Relaxed structures: LaYScAlO6

In LaYScAlO6, one La atom in 4 was replaced by Sr or Ba. All runs used one cell of 40 atoms, in which the atoms and the lattice relaxed.

Sr substituting for La in LaYScAlO6 (R3), 1 in 4, relaxed in PBE (VASP):
{"group": "R3", "cell": {"a": 11.135, "c": 13.478}, "sites": [["Al", "3a", 0, 0, 0.0009], ["Al", "9b", 0.0004, 0.5001, 0.0018], ["La", "9b", 0.0006, 0.4997, 0.252], ["O", "9b", 0.0132, 0.7197, 0.246], ["O", "9b", 0.0145, 0.2267, 0.2457], ["O", "9b", 0.0393, 0.1533, 0.9112], ["O", "9b", 0.0394, 0.3649, 0.4117], ["O", "9b", 0.041, 0.8624, 0.4152], ["O", "9b", 0.1351, 0.6739, 0.4116], ["O", "9b", 0.161, 0.1288, 0.0752], ["O", "9b", 0.177, 0.0524, 0.581], ["Sc", "3a", 0, 0, 0.4981], ["Sc", "9b", 0.1669, 0.3355, 0.834], ["Sr", "3a", 0, 0, 0.2529], ["Y", "3a", 0, 0, 0.7706], ["Y", "9b", 0.0009, 0.5009, 0.7738]]}

Ba substituting for La in LaYScAlO6 (R3), 1 in 4, spin-polarized, relaxed in PBE (VASP):
{"group": "R3", "cell": {"a": 11.161, "c": 13.539}, "sites": [["Al", "3a", 0, 0, 0.9996], ["Al", "9b", 0.1675, 0.8319, 0.3358], ["Ba", "3a", 0, 0, 0.2525], ["La", "9b", 0.0009, 0.4994, 0.2522], ["O", "9b", 0.0136, 0.721, 0.2458], ["O", "9b", 0.0148, 0.2345, 0.2454], ["O", "9b", 0.0384, 0.1526, 0.9103], ["O", "9b", 0.0396, 0.3657, 0.4115], ["O", "9b", 0.0428, 0.8616, 0.4172], ["O", "9b", 0.1354, 0.6733, 0.4115], ["O", "9b", 0.1619, 0.13, 0.0739], ["O", "9b", 0.1756, 0.0527, 0.5817], ["Sc", "3a", 0, 0, 0.4991], ["Sc", "9b", 0.0003, 0.5001, 0.4999], ["Y", "3a", 0, 0, 0.7705], ["Y", "9b", 0.0002, 0.5007, 0.7743]]}
